Relaxed structures: YIn2N3

Biaxial strain was applied to YIn2N3 in the (001) plane. Positive strain is tensile. Indices refer to the conventional cell of the ordered crystal (Immm). On the cubic axes of the simpler crystal in which In and Y aren't told apart, (001) is of the type {110}. The atoms and the rest of the lattice relaxed, so that the only stress is the imposed one.

YIn2N3 (Immm), -0.8% biaxial strain in the (001) plane, relaxed in PBE (GPAW):
{"group": "Immm", "cell": {"a": 3.349, "b": 4.809, "c": 9.981}, "sites": [["In", "4i", 0, 0, 0.3317], ["N", "2d", 0, 0.5, 0], ["N", "4j", 0, 0.5, 0.3293], ["Y", "2a", 0, 0, 0]]}

YIn2N3 (Immm), +0.8% biaxial strain in the (001) plane, relaxed in PBE (GPAW):
{"group": "Immm", "cell": {"a": 3.403, "b": 4.887, "c": 9.892}, "sites": [["In", "4i", 0, 0, 0.3318], ["N", "2d", 0, 0.5, 0], ["N", "4j", 0, 0.5, 0.3296], ["Y", "2a", 0, 0, 0]]}

YIn2N3 (Immm), +1.6% biaxial strain in the (001) plane, relaxed in PBE (GPAW):
{"group": "Immm", "cell": {"a": 3.43, "b": 4.925, "c": 9.852}, "sites": [["In", "4i", 0, 0, 0.3318], ["N", "2d", 0, 0.5, 0], ["N", "4j", 0, 0.5, 0.3297], ["Y", "2a", 0, 0, 0]]}

YIn2N3 (Immm), +1.6% biaxial strain in the (001) plane, other dimensions held, relaxed in PBE (GPAW):
{"group": "Immm", "cell": {"a": 3.43, "b": 4.925, "c": 9.935}, "sites": [["In", "4i", 0, 0, 0.3317], ["N", "2d", 0, 0.5, 0], ["N", "4j", 0, 0.5, 0.3298], ["Y", "2a", 0, 0, 0]]}
